Cubic Sr2NbAuO6 from first principles

Sr2NbAuO6 was built from Sr2NbCuO6 (Fm-3m) by replacing Cu by Au.

How was it computed?
Structure relaxed by PBE in the program Quantum ESPRESSO. Relaxed separately: the machine-learned potential MACE-MPA-0.

Computing times, on virtual CPUs of a shared server
Method | k-points | One run
PBE (Quantum ESPRESSO) | 8×8×8 | 99 s on 8 CPUs
MS2 (GPAW) | 8×8×8 | not given
HSEsol (VASP) | 4×4×4 | not given
MACE-MPA-0 | n/a | under 1 s on 1 CPU
One run is the wall time to compute the 10-atom cell from scratch, at fixed geometry with those k-points, plus any analysis of its bands, orbitals and charges, which differs between methods.

A machine-learned potential finds that this structure, once disturbed, distorts and gains at least 169 meV per atom. The density of states is a broadened average over interpolated bands, and can be 20% or more from the value at the Fermi level itself.

Where are the atoms?
The crystal is cubic (Fm-3m). Its primitive cell in extended XYZ format, in Å:
10
Lattice="2.9193 4.1285 -2.9193 2.9193 4.1285 2.9193 5.8386 0 0" pbc="T T T"
O 4.444 4.128 -1.395
O 7.234 4.128 1.395
O 4.444 4.128 1.395
O 7.234 4.128 -1.395
O 5.839 2.156 0
O 5.839 6.101 0
Au 0 0 0
Sr 2.919 2.064 0
Sr 8.758 6.193 0
Nb 5.839 4.128 0

What does the calculation predict?
Method | Formation energy (eV/atom) | Volume per atom (Å³) | Density of states at E_F (states/eV per atom)
PBE | −2.049 | 14.07 | 0.27
MACE-MPA-0 | −2.171 | 14.12 | n/a

It has no band gap in PBE, and the states at the Fermi level are mainly O p and Au d.

What is known of its stability?
At 0 K, MACE-MPA-0 finds it unstable against strain.